Trigonal NaIn2BiI6 from first principles

The starting structure is a calculated one from the Alexandria database (agm004962787).

The geometry is from HSE06 (our DFT code, 420 eV cutoff) under symmetry constraints. Values from r2SCAN (our DFT code), the machine-learned potential MACE-MPA-0 and the hybrid HISS (our DFT code) follow a separate relaxation.

Computing times, on virtual CPUs of a shared Intel Xeon server
Method | k-points | One run
HSE06 (our DFT code) | 4×4×4 | 3.2 min on 6 CPUs
HSE06 (VASP) | 2×2×2 | not given
r2SCAN (our DFT code) | 4×4×4 | 1.9 min on 2 CPUs
r2SCAN+SOC (our DFT code) | 4×4×4 | 3.8 min on 4 CPUs
HISS (our DFT code) | 2×2×2 | 3.2 min on 1 CPU
MACE-MPA-0 | n/a | under 1 s on 1 CPU
One run is the wall time to compute the 10-atom cell from scratch, at fixed geometry with those k-points, plus any analysis of its bands, orbitals and charges, which differs between methods. Semilocal runs correct the energies, forces and stresses of HSE06 (VASP) and HISS (our DFT code) for a coarse k-mesh, and a single run's time leaves them out.

The formation energy's elemental references include the I2 molecule. HISS is a doubly range-separated hybrid on PBE, with exact exchange only at middle range.

{"space_group": "R3 (No. 146, hexagonal axes)", "abc_angstrom": [8.503, 8.503, 21.527], "angles": [90, 90, 120], "sites": [["Na", "3a", 0, 0, 0.9999], ["In", "3a", 0, 0, 0.7085], ["In", "3a", 0, 0, 0.2034], ["I", "9b", 0.0683, 0.3351, 0.0952], ["I", "9b", 0.0256, 0.6206, 0.2614], ["Bi", "3a", 0, 0, 0.5067]]}

Na has 6 I at 3.20 to 3.32 Å; In has 6 I at 3.46 to 3.60 Å; Bi has 6 I at 3.08 to 3.09 Å.

At 0 K, PBEsol in our DFT code finds no imaginary vibration at the zone centre.

Property | Method and value
Formation energy (eV/atom) | HSE06 gives −0.750, r2SCAN gives −0.829, MACE-MPA-0 gives −0.766
Bulk modulus (GPa) | MACE-MPA-0 gives 11, HISS gives 12
Shear modulus (GPa) | MACE-MPA-0 gives 3, HISS gives 3